Relaxed structures: Cd2Hg4S3Se3

The amount of As in Cd2Hg4S3Se3 was varied, by putting it in place of one Se atom (site 1 of 3) in cells of 48 and 24 atoms. In each cell the atoms and the lattice relaxed.

Cd2Hg4S3Se3 (Cm), relaxed in optPBE-vdW (VASP):
{"group": "Cm", "cell": {"a": 18.886, "b": 4.35, "c": 8.693, "beta": 103.32}, "sites": [["Cd", "2a", 0.1711, 0.5, 0.8374], ["Cd", "2a", 0.1734, 0.5, 0.335], ["Hg", "2a", 0.0028, 0, 0.4997], ["Hg", "2a", 0.3292, 0, 0.6705], ["Hg", "2a", 0.3306, 0, 0.1604], ["Hg", "2a", 0.4935, 0.5, 0.997], ["S", "2a", 0.2484, 0.5, 0.6264], ["S", "2a", 0.2504, 0.5, 0.1232], ["S", "2a", 0.4133, 0, 0.9565], ["Se", "2a", 0.0857, 0, 0.7979], ["Se", "2a", 0.0872, 0, 0.2878], ["Se", "2a", 0.4143, 0, 0.4582]]}

Cd2Hg4S3Se3 (Cm), relaxed in r2SCAN+D4+SOC (our DFT code):
{"group": "Cm", "cell": {"a": 18.415, "b": 4.251, "c": 8.503, "beta": 103.36}, "sites": [["Cd", "2a", 0.171, 0.5, 0.8373], ["Cd", "2a", 0.1736, 0.5, 0.3353], ["Hg", "2a", 0.0024, 0, 0.4995], ["Hg", "2a", 0.3296, 0, 0.6709], ["Hg", "2a", 0.3308, 0, 0.16], ["Hg", "2a", 0.4929, 0.5, 0.9971], ["S", "2a", 0.2495, 0.5, 0.6271], ["S", "2a", 0.2514, 0.5, 0.1236], ["S", "2a", 0.4135, 0, 0.9565], ["Se", "2a", 0.0846, 0, 0.7974], ["Se", "2a", 0.0863, 0, 0.2875], ["Se", "2a", 0.4142, 0, 0.4579]]}

Cd2Hg4S3Se3 (Cm), relaxed in HSE06 (our DFT code):
{"group": "Cm", "cell": {"a": 18.579, "b": 4.273, "c": 8.546, "beta": 103.31}, "sites": [["Cd", "2a", 0.1709, 0.5, 0.8369], ["Cd", "2a", 0.1733, 0.5, 0.3353], ["Hg", "2a", 0.0018, 0, 0.4996], ["Hg", "2a", 0.33, 0, 0.6711], ["Hg", "2a", 0.3308, 0, 0.1596], ["Hg", "2a", 0.4939, 0.5, 0.9977], ["S", "2a", 0.2496, 0.5, 0.6271], ["S", "2a", 0.2511, 0.5, 0.1234], ["S", "2a", 0.4137, 0, 0.9567], ["Se", "2a", 0.0847, 0, 0.7966], ["Se", "2a", 0.0862, 0, 0.2885], ["Se", "2a", 0.4141, 0, 0.4575]]}

As substituting for Se (site 1 of 3) in Cd2Hg4S3Se3 (Cm), 8.33% As, relaxed in r2SCAN (our DFT code):
48
Lattice="-7.3519 2.1325 -8.3086 -9.3088 -6.3869 -0.0005 -1.9598 8.5167 8.3046" pbc="T T T"
Cd -10.861 -0.009 -6.975
Se -9.332 2.111 -6.621
Hg -14.241 -2.13 -5.477
S -12.71 -0.005 -5.226
Hg -8.409 -2.135 -4.153
Hg -8.345 2.217 -4.136
Hg -8.327 6.292 -4.141
Se -6.838 -0.005 -3.807
As -6.839 4.252 -3.805
Cd -11.901 -4.261 -2.795
Cd -11.912 -0.005 -2.795
Cd -11.857 4.263 -2.773
Se -10.368 -2.129 -2.385
Se -10.363 2.108 -2.392
Se -10.359 6.416 -2.4
Hg -5.895 4.248 -1.453
Hg -15.15 2.115 -1.353
Hg -5.847 0.027 -1.338
S -4.438 -2.121 -1.039
S -13.744 -0.003 -1.015
S -4.419 2.131 -1.006
S -13.739 4.258 -1.039
Hg -9.194 -2.146 0.04
Hg -9.172 2.139 0.012
Hg -18.492 4.281 0.041
Hg -9.167 6.371 0.005
S -7.759 -4.254 0.352
S -7.781 -0.003 0.365
S -7.762 4.256 0.38
S -7.78 8.522 0.353
Cd -12.811 4.26 1.337
Cd -12.824 0.023 1.353
Cd -3.478 2.128 1.359
Se -11.298 -2.103 1.69
Se -11.277 2.138 1.677
Se -11.281 6.389 1.665
Hg -6.755 4.249 2.743
Hg -6.797 8.544 2.742
Hg -6.773 -0.011 2.75
S -5.351 2.123 3.11
S -14.665 4.264 3.08
S -5.376 6.402 3.101
Hg -10.347 2.146 4.157
Se -8.794 0.008 4.49
Se -8.772 4.268 4.493
Cd -4.537 6.405 5.518
Se -12.312 2.139 5.923
Hg -7.795 4.255 6.969

As substituting for Se (site 1 of 3) in Cd2Hg4S3Se3 (Cm), 8.33% As, relaxed in PBEsol (our DFT code):
48
Lattice="-7.3071 2.1118 -8.2292 -9.2479 -6.3353 -0.0068 -1.9406 8.4467 8.222" pbc="T T T"
Cd -10.793 -0.007 -6.907
Se -9.27 2.095 -6.554
Hg -14.122 -2.118 -5.445
S -12.635 -0.006 -5.182
Hg -8.342 -2.119 -4.116
Hg -8.284 2.196 -4.093
Hg -8.27 6.244 -4.097
Se -6.793 -0.002 -3.772
As -6.78 4.216 -3.763
Cd -11.822 -4.229 -2.776
Cd -11.833 -0.009 -2.776
Cd -11.784 4.225 -2.757
Se -10.299 -2.114 -2.37
Se -10.297 2.089 -2.38
Se -10.291 6.358 -2.384
Hg -5.83 4.212 -1.405
Hg -5.808 0.017 -1.321
Hg -15.05 2.1 -1.339
S -4.412 -2.106 -1.03
S -13.654 -0.005 -1.015
S -4.392 2.11 -1.001
S -13.649 4.22 -1.037
Hg -9.131 -2.125 0.027
Hg -9.116 2.117 0.003
Hg -18.372 4.238 0.026
Hg -9.112 6.323 0.003
S -7.731 8.45 0.346
S -7.716 -4.221 0.351
S -7.733 -0.003 0.355
S -7.72 4.221 0.359
Cd -12.737 0.015 1.336
Cd -3.455 2.111 1.346
Cd -12.726 4.223 1.317
Se -11.207 6.335 1.644
Se -11.217 -2.09 1.671
Se -11.204 2.117 1.652
Hg -6.728 -0.007 2.715
Hg -6.716 4.213 2.703
Hg -6.746 8.465 2.709
S -14.57 4.224 3.041
S -5.322 2.108 3.069
S -5.344 6.344 3.063
Hg -10.271 2.125 4.108
Se -8.733 0.004 4.443
Se -8.71 4.229 4.448
Cd -4.507 6.349 5.458
Se -12.228 2.117 5.855
Hg -7.739 4.219 6.908

As substituting for Se (site 1 of 3) in Cd2Hg4S3Se3 (Cm), 8.33% As, relaxed in optPBE-vdW (VASP):
48
Lattice="-7.5072 2.1677 -8.441 -9.4962 -6.4998 -0.0106 -1.9895 8.666 8.4288" pbc="T T T"
Cd -11.087 -0.009 -7.093
Se -9.534 2.148 -6.73
Hg -14.505 -2.17 -5.571
S -12.96 -0.003 -5.313
Hg -8.586 -2.177 -4.226
Hg -8.519 2.252 -4.202
Hg -8.503 6.405 -4.207
Se -6.98 -0.007 -3.875
As -6.975 4.326 -3.865
Cd -12.136 -4.341 -2.848
Cd -12.149 -0.002 -2.848
Cd -12.1 4.341 -2.826
Se -10.59 -2.167 -2.432
Se -10.584 2.15 -2.44
Se -10.578 6.527 -2.446
Hg -5.99 4.32 -1.459
Hg -5.967 0.019 -1.366
Hg -15.456 2.152 -1.391
S -4.521 -2.161 -1.058
S -14.009 4.33 -1.068
S -14.011 -0.003 -1.046
S -4.5 2.162 -1.029
Hg -9.377 -2.184 0.026
Hg -9.363 2.169 0.005
Hg -18.866 4.35 0.023
Hg -9.357 6.485 0.003
S -7.917 -4.331 0.358
S -7.936 -0.004 0.364
S -7.923 4.328 0.369
S -7.934 8.669 0.352
Cd -13.068 4.333 1.34
Cd -13.081 0.016 1.362
Cd -3.543 2.166 1.371
Se -11.53 -2.144 1.702
Se -11.517 2.172 1.685
Se -11.52 6.499 1.675
Hg -6.898 -0.005 2.788
Hg -6.884 4.319 2.772
Hg -6.922 8.689 2.779
S -5.442 2.164 3.149
S -14.944 4.334 3.117
S -5.472 6.51 3.143
Hg -10.556 2.187 4.206
Se -8.967 0.008 4.545
Se -8.943 4.343 4.55
Cd -4.625 6.517 5.596
Se -12.562 2.171 6
Hg -7.944 4.327 7.07

As substituting for Se (site 1 of 3) in Cd2Hg4S3Se3 (Cm), 8.33% As, relaxed in r2SCAN+D4+SOC (our DFT code):
48
Lattice="-7.2982 2.1188 -8.2568 -9.2436 -6.346 0.0019 -1.9481 8.4618 8.2551" pbc="T T T"
Cd -10.784 -0.011 -6.932
Se -9.255 2.095 -6.578
Hg -14.141 -2.117 -5.444
S -12.629 -0.007 -5.195
Hg -8.348 -2.122 -4.125
Hg -8.284 2.202 -4.108
Hg -8.264 6.252 -4.113
Se -6.791 -0.005 -3.782
As -6.789 4.223 -3.781
Cd -11.823 -4.232 -2.776
Cd -11.834 -0.009 -2.776
Cd -11.771 4.235 -2.753
Se -10.288 -2.116 -2.363
Se -10.284 2.09 -2.373
Se -10.277 6.377 -2.38
Hg -5.857 4.218 -1.441
Hg -5.809 0.028 -1.329
Hg -15.047 2.101 -1.343
S -4.416 -2.107 -1.034
S -13.659 -0.006 -1.006
S -4.396 2.119 -0.997
S -13.65 4.229 -1.033
Hg -9.122 -2.131 0.044
Hg -9.099 2.127 0.013
Hg -18.354 4.254 0.048
Hg -9.094 6.33 0.007
S -7.702 -4.226 0.354
S -7.726 -0.003 0.366
S -7.705 4.229 0.381
S -7.725 8.468 0.352
Cd -12.736 0.023 1.348
Cd -12.722 4.233 1.33
Cd -3.451 2.114 1.354
Se -11.211 -2.087 1.685
Se -11.189 2.124 1.669
Se -11.191 6.347 1.657
Hg -6.73 -0.011 2.735
Hg -6.709 4.221 2.73
Hg -6.755 8.49 2.726
S -5.321 2.108 3.091
S -14.571 4.238 3.061
S -5.348 6.363 3.082
Hg -10.277 2.133 4.135
Se -8.736 0.008 4.465
Se -8.712 4.24 4.468
Cd -4.509 6.366 5.485
Se -12.221 2.128 5.895
Hg -7.744 4.226 6.927

As substituting for Se (site 1 of 3) in Cd2Hg4S3Se3 (Cm), 8.33% As, relaxed in HSE06 (our DFT code):
48
Lattice="-7.3162 2.1349 -8.3116 -9.2744 -6.3997 0.0077 -1.9567 8.5291 8.3139" pbc="T T T"
Cd -10.809 -0.006 -6.966
Se -9.281 2.114 -6.616
Hg -14.19 -2.126 -5.494
S -12.665 0 -5.221
Hg -8.351 -2.127 -4.152
Hg -8.276 6.303 -4.154
Hg -8.293 2.23 -4.138
Se -6.799 -0.003 -3.798
As -6.792 4.262 -3.796
Cd -11.85 -4.275 -2.786
Cd -11.859 -0.005 -2.785
Cd -11.808 4.264 -2.766
Se -10.318 -2.137 -2.39
Se -10.31 2.109 -2.392
Se -10.302 6.413 -2.4
Hg -5.878 4.255 -1.437
Hg -5.82 0.023 -1.329
Hg -15.092 2.117 -1.334
S -4.421 -2.13 -1.032
S -13.694 -0.002 -1.003
S -4.405 2.128 -1.002
S -13.689 4.262 -1.024
Hg -9.171 -2.147 0.033
Hg -9.149 2.141 0.014
Hg -18.429 4.281 0.046
Hg -9.148 6.383 0.01
S -7.739 -4.264 0.35
S -7.756 -0.006 0.37
S -7.744 4.26 0.39
S -7.754 8.53 0.363
Cd -12.772 0.016 1.365
Cd -3.466 2.127 1.364
Cd -12.763 4.262 1.357
Se -11.252 -2.114 1.7
Se -11.231 2.136 1.696
Se -11.235 6.394 1.687
Hg -6.748 4.257 2.746
Hg -6.77 8.551 2.748
Hg -6.757 -0.009 2.754
S -5.344 2.128 3.116
S -14.623 4.263 3.096
S -5.362 6.404 3.109
Hg -10.295 2.144 4.165
Se -8.758 0.004 4.511
Se -8.741 4.271 4.512
Cd -4.514 6.404 5.529
Se -12.259 2.133 5.93
Hg -7.772 4.262 6.982

As substituting for Se (site 1 of 3) in Cd2Hg4S3Se3 (Cm), 16.7% As, relaxed in r2SCAN (our DFT code):
24
Lattice="0.0006 -8.4269 0.0268 9.3771 2.1059 0.0003 -1.9682 4.1875 8.3013" pbc="T T T"
Hg 0.149 -4.22 0.043
Hg 0.149 0.003 0.031
S 1.587 -6.32 0.364
S 1.567 -2.108 0.41
Cd 5.817 0.002 1.349
Cd 5.869 -4.216 1.363
Se 7.398 -2.087 1.685
Se 7.403 2.089 1.679
Hg 2.428 -6.3 2.846
Hg 2.582 -2.129 2.788
S 4.014 -4.233 3.119
S 3.976 0.009 3.1
Hg 8.333 -2.21 4.172
Hg 8.345 2.163 4.17
Se 0.518 -2.128 4.502
As 0.52 2.094 4.496
Cd 4.78 -0.019 5.523
Cd 4.821 -4.235 5.556
Se 6.356 -2.109 5.948
Se 6.361 2.07 5.931
Hg 1.434 2.074 6.867
Hg 1.556 -2.131 6.963
S 2.952 -0.011 7.305
S 2.951 4.175 7.274

As substituting for Se (site 1 of 3) in Cd2Hg4S3Se3 (Cm), 16.7% As, relaxed in PBEsol (our DFT code):
24
Lattice="-0.0018 -8.3588 0.0283 9.2964 2.0916 -0.0049 -1.9542 4.1514 8.2328" pbc="T T T"
Hg 0.141 -4.184 0.039
Hg 0.14 0.002 0.028
S 1.564 -6.269 0.362
S 1.549 -2.091 0.399
Cd 5.766 0.003 1.338
Cd 5.813 -4.18 1.354
Se 7.335 -2.07 1.669
Se 7.341 2.074 1.666
Hg 2.422 -6.254 2.804
Hg 2.548 -2.113 2.757
S 3.969 -4.197 3.089
S 3.935 0.005 3.07
Hg 8.263 -2.182 4.135
Hg 8.274 2.15 4.136
Se 0.51 -2.109 4.467
As 0.53 2.079 4.462
Cd 4.772 -4.2 5.504
Cd 4.732 -0.022 5.472
Se 6.299 -2.093 5.891
Se 6.301 2.052 5.876
Hg 1.437 2.059 6.833
Hg 1.531 -2.114 6.912
S 2.921 -0.015 7.244
S 2.923 4.143 7.212

As substituting for Se (site 1 of 3) in Cd2Hg4S3Se3 (Cm), 16.7% As, relaxed in optPBE-vdW (VASP):
24
Lattice="-0.0014 -8.577 0.0304 9.5454 2.1457 -0.0018 -2.0035 4.2585 8.4406" pbc="T T T"
Hg 0.151 -4.295 0.045
Hg 0.154 0.005 0.037
S 1.619 -6.431 0.371
S 1.596 -2.146 0.423
Cd 5.969 -4.29 1.382
Cd 5.918 0.003 1.37
Se 7.519 -2.125 1.704
Se 7.526 2.128 1.699
Hg 2.641 -2.168 2.841
Hg 2.478 -6.409 2.895
S 4.099 -4.31 3.178
S 4.058 0.011 3.156
Hg 8.463 -2.236 4.238
Hg 8.48 2.193 4.237
Se 0.531 -2.169 4.576
As 0.523 2.132 4.566
Cd 4.864 -0.023 5.616
Cd 4.908 -4.311 5.654
Se 6.464 2.104 6.032
Se 6.46 -2.148 6.053
Hg 1.456 2.11 6.988
Hg 1.591 -2.173 7.08
S 3.01 -0.012 7.425
S 3.013 4.244 7.395

As substituting for Se (site 1 of 3) in Cd2Hg4S3Se3 (Cm), 16.7% As, relaxed in r2SCAN+D4+SOC (our DFT code):
24
Lattice="-0.0053 -8.369 0.0178 9.3136 2.0981 0.0066 -1.948 4.1661 8.2577" pbc="T T T"
Hg 0.153 -4.187 0.036
Hg 0.155 0.004 0.034
S 1.575 -6.276 0.356
S 1.559 -2.093 0.41
Cd 5.774 0.006 1.343
Cd 5.827 -4.181 1.353
Se 7.357 -2.067 1.678
Se 7.361 2.076 1.675
Hg 2.407 -6.253 2.815
Hg 2.557 -2.113 2.776
S 3.978 -4.202 3.098
S 3.939 0.013 3.084
Hg 8.296 2.17 4.147
Hg 8.273 -2.178 4.152
Se 0.51 -2.107 4.476
As 0.522 2.089 4.471
Cd 4.787 -4.2 5.522
Cd 4.744 -0.008 5.494
Se 6.32 -2.085 5.921
Se 6.332 2.061 5.906
Hg 1.42 2.071 6.827
Hg 1.548 -2.108 6.917
S 2.929 4.151 7.238
S 2.923 0.001 7.266

As substituting for Se (site 1 of 3) in Cd2Hg4S3Se3 (Cm), 16.7% As, relaxed in HSE06 (our DFT code):
24
Lattice="-0.0005 -8.4022 0.0008 9.3948 2.101 0.016 -1.9632 4.2007 8.3326" pbc="T T T"
Hg 0.134 -4.203 0.024
Hg 0.134 0.001 0.029
S 1.575 -6.302 0.35
S 1.563 -2.101 0.397
Cd 5.866 -4.201 1.362
Cd 5.834 0 1.361
Se 7.421 -2.089 1.7
Se 7.421 2.088 1.702
Hg 2.586 -2.111 2.754
Hg 2.446 2.112 2.818
S 4.004 -4.212 3.119
S 3.985 0.01 3.116
Hg 8.351 -2.156 4.181
Hg 8.359 2.156 4.18
Se 0.543 -2.103 4.521
As 0.541 2.103 4.517
Cd 4.804 0.001 5.545
Cd 4.832 -4.201 5.556
Se 6.387 -2.089 5.96
Se 6.391 2.09 5.955
Hg 1.453 2.101 6.895
Hg 1.56 -2.1 7.013
S 2.964 0.013 7.324
S 2.967 4.189 7.313
